Relaxed structures: Ti3Bi

Biaxial strain was applied to Ti3Bi in the (0001) plane. Positive strain is tensile. The atoms and the rest of the lattice relaxed, so that the only stress is the imposed one.

Ti3Bi (P63/mmc), unstable to distortion according to a learned potential, relaxed in PBE (Quantum ESPRESSO):
{"group": "P6_3/mmc", "cell": {"a": 6.002, "c": 4.832}, "sites": [["Bi", "2d", "1/3", "2/3", 0.75], ["Ti", "6h", 0.1581, 0.3161, 0.25]]}

Ti3Bi (P63/mmc), -2% biaxial strain in the (0001) plane, relaxed in PBE (Quantum ESPRESSO):
{"group": "P6_3/mmc", "cell": {"a": 5.881, "c": 4.911}, "sites": [["Bi", "2d", "1/3", "2/3", 0.75], ["Ti", "6h", 0.1592, 0.3184, 0.25]]}

Ti3Bi (P63/mmc), -1% biaxial strain in the (0001) plane, relaxed in PBE (Quantum ESPRESSO):
{"group": "P6_3/mmc", "cell": {"a": 5.941, "c": 4.872}, "sites": [["Bi", "2d", "1/3", "2/3", 0.75], ["Ti", "6h", 0.1586, 0.3173, 0.25]]}

Ti3Bi (P63/mmc), +1% biaxial strain in the (0001) plane, relaxed in PBE (Quantum ESPRESSO):
{"group": "P6_3/mmc", "cell": {"a": 6.061, "c": 4.792}, "sites": [["Bi", "2d", "1/3", "2/3", 0.75], ["Ti", "6h", 0.1574, 0.3148, 0.25]]}

Ti3Bi (P63/mmc), +2% biaxial strain in the (0001) plane, relaxed in PBE (Quantum ESPRESSO):
{"group": "P6_3/mmc", "cell": {"a": 6.121, "c": 4.751}, "sites": [["Bi", "2d", "1/3", "2/3", 0.75], ["Ti", "6h", 0.1568, 0.3135, 0.25]]}

Ti3Bi (P63/mmc), +2% biaxial strain in the (0001) plane, other dimensions held, relaxed in PBE (Quantum ESPRESSO):
{"group": "P6_3/mmc", "cell": {"a": 6.121, "c": 4.832}, "sites": [["Bi", "2d", "1/3", "2/3", 0.75], ["Ti", "6h", 0.1566, 0.3132, 0.25]]}
